Relaxed structures: FePt

In FePt, one Fe atom in 16 was replaced by Ga, In or Sn. All runs used one cell of 32 atoms, in which the atoms and the lattice relaxed.

Ga substituting for Fe in FePt (P4/mmm), 1 in 16, spin-polarized, relaxed in r2SCAN:
{"group": "I4/mmm", "cell": {"a": 7.756, "c": 14.857}, "sites": [["Fe", "2b", 0, 0, 0.5], ["Fe", "4c", 0, 0.5, 0], ["Fe", "4d", 0, 0.5, 0.25], ["Fe", "4e", 0, 0, 0.2485], ["Fe", "8f", 0.25, 0.25, 0.25], ["Fe", "8h", 0.2412, 0.2412, 0.5], ["Ga", "2a", 0, 0, 0], ["Pt", "16n", 0, 0.2496, 0.373], ["Pt", "16n", 0, 0.2508, 0.1228]]}

Ga substituting for Fe in FePt (P4/mmm), 1 in 16, spin-polarized, relaxed in PBEsol:
{"group": "I4/mmm", "cell": {"a": 7.636, "c": 14.812}, "sites": [["Fe", "2b", 0, 0, 0.5], ["Fe", "4c", 0, 0.5, 0], ["Fe", "4d", 0, 0.5, 0.25], ["Fe", "4e", 0, 0, 0.249], ["Fe", "8f", 0.25, 0.25, 0.25], ["Fe", "8h", 0.2422, 0.2422, 0.5], ["Ga", "2a", 0, 0, 0], ["Pt", "16n", 0, 0.2494, 0.3738], ["Pt", "16n", 0, 0.2515, 0.1242]]}

In substituting for Fe in FePt (P4/mmm), 1 in 16, spin-polarized, relaxed in r2SCAN:
{"group": "I4/mmm", "cell": {"a": 7.775, "c": 14.971}, "sites": [["Fe", "2b", 0, 0, 0.5], ["Fe", "4c", 0, 0.5, 0], ["Fe", "4d", 0, 0.5, 0.25], ["Fe", "4e", 0, 0, 0.2491], ["Fe", "8f", 0.25, 0.25, 0.25], ["Fe", "8h", 0.2394, 0.2394, 0.5], ["In", "2a", 0, 0, 0], ["Pt", "16n", 0, 0.2488, 0.3735], ["Pt", "16n", 0, 0.2546, 0.127]]}

In substituting for Fe in FePt (P4/mmm), 1 in 16, spin-polarized, relaxed in PBEsol:
{"group": "I4/mmm", "cell": {"a": 7.653, "c": 14.932}, "sites": [["Fe", "2b", 0, 0, 0.5], ["Fe", "4c", 0, 0.5, 0], ["Fe", "4d", 0, 0.5, 0.25], ["Fe", "4e", 0, 0, 0.2494], ["Fe", "8f", 0.25, 0.25, 0.25], ["Fe", "8h", 0.2399, 0.2399, 0.5], ["In", "2a", 0, 0, 0], ["Pt", "16n", 0, 0.2487, 0.3741], ["Pt", "16n", 0, 0.2549, 0.1278]]}

Sn substituting for Fe in FePt (P4/mmm), 1 in 16, spin-polarized, relaxed in r2SCAN:
{"group": "I4/mmm", "cell": {"a": 7.775, "c": 14.982}, "sites": [["Fe", "2b", 0, 0, 0.5], ["Fe", "4c", 0, 0.5, 0], ["Fe", "4d", 0, 0.5, 0.25], ["Fe", "4e", 0, 0, 0.2492], ["Fe", "8f", 0.25, 0.25, 0.25], ["Fe", "8h", 0.2376, 0.2376, 0.5], ["Pt", "16n", 0, 0.249, 0.3729], ["Pt", "16n", 0, 0.2543, 0.1262], ["Sn", "2a", 0, 0, 0]]}

Sn substituting for Fe in FePt (P4/mmm), 1 in 16, spin-polarized, relaxed in PBEsol:
{"group": "I4/mmm", "cell": {"a": 7.653, "c": 14.939}, "sites": [["Fe", "2b", 0, 0, 0.5], ["Fe", "4c", 0, 0.5, 0], ["Fe", "4d", 0, 0.5, 0.25], ["Fe", "4e", 0, 0, 0.2497], ["Fe", "8f", 0.25, 0.25, 0.25], ["Fe", "8h", 0.2391, 0.2391, 0.5], ["Pt", "16n", 0, 0.2489, 0.3738], ["Pt", "16n", 0, 0.2548, 0.1274], ["Sn", "2a", 0, 0, 0]]}
